Computed properties of KGaO2 (R-3m)

This crystal was modelled from NaGaO2 (R-3m) by replacing Na by K.

Structure relaxed by HSE06 in the program VASP. Also run on that structure: RPA@r2SCAN (VASP). Relaxed separately: r2SCAN (VASP) and the machine-learned potential MACE-MPA-0.

Computing times, on virtual CPUs of a shared Intel Xeon server
Method | k-points | One run
HSE06 (VASP) | 5×5×5 | not given
r2SCAN (VASP) | 14×14×14 | not given
MS2 (GPAW) | 14×14×14 | 13 min on 4 CPUs
TASK (VASP) | 14×14×14 | not given
RPA@r2SCAN (VASP) | n/a | not given
HSE06+BSE (VASP) | 11×11×11 | not given
MACE-MPA-0 | n/a | under 1 s on 1 CPU
One run is the wall time to compute the 4-atom cell from scratch, at fixed geometry with those k-points, plus any analysis of its bands, orbitals and charges, which differs between methods. Semilocal runs correct the energies, forces and stresses of HSE06 (VASP) for a coarse k-mesh, and a single run's time leaves them out. The time of a method with +BSE in its name includes its semilocal bands and screening, but not the run whose gap it borrows. The RPA's time for a cell covers about twenty starts of its program, on the primitive cell and several k-meshes, which count as one run.

The RPA's numerical error is about 5 meV per atom in a crystal with a clear gap and 15 in one without, or at times three times that, so it doesn't resolve smaller differences. The HSE06 k-mesh is coarse, which can put its gap about 0.05 eV off.

Band gap (eV): HSE06 gives 4.93, r2SCAN gives 3.99
Formation energy (eV/atom): HSE06 gives −1.754, r2SCAN gives −1.927, RPA@r2SCAN gives −1.955, MACE-MPA-0 gives −1.816
Volume per atom (Å³): HSE06 gives 12.17, r2SCAN gives 12.14, MACE-MPA-0 gives 12.55
Bulk modulus (GPa): MACE-MPA-0 gives 104
Harmonic-mean electron mass (m_e): r2SCAN gives 0.340
Shear modulus (GPa): MACE-MPA-0 gives 55
Debye temperature from elasticity (K): MACE-MPA-0 gives 490
Highest TO phonon at Γ (cm⁻¹): MACE-MPA-0 gives 526

In HSE06 the gap is indirect; the conduction edge is mainly Ga s and O s. Excitons were added by the Bethe-Salpeter equation (HSE06+BSE, in VASP), on PBEsol bands moved rigidly to the gap of HSE06. The equation's k-mesh and limited bands can put its refractive index 5% off, or 10% near the absorption edge. HSE06's gap is often 1 to 3 eV too narrow in a wide-gap crystal, and about 1 eV in a thin film, which puts the excitons too low by as much, and an index up to 15% too high. In HSE06+BSE, the mean refractive index at 589 nm is 1.98.

At 0 K, PBEsol in the program Quantum ESPRESSO finds no imaginary vibration at the zone centre.

data_KGaO2
_symmetry_space_group_name_H-M 'R-3m'
_symmetry_Int_Tables_number 166
_cell_length_a 3.056
_cell_length_b 3.056
_cell_length_c 18.055
_cell_angle_alpha 90
_cell_angle_beta 90
_cell_angle_gamma 120
loop_
_atom_site_label
_atom_site_fract_x
_atom_site_fract_y
_atom_site_fract_z
O1 0 0 0.2236
K1 0 0 0
Ga1 0 0 0.5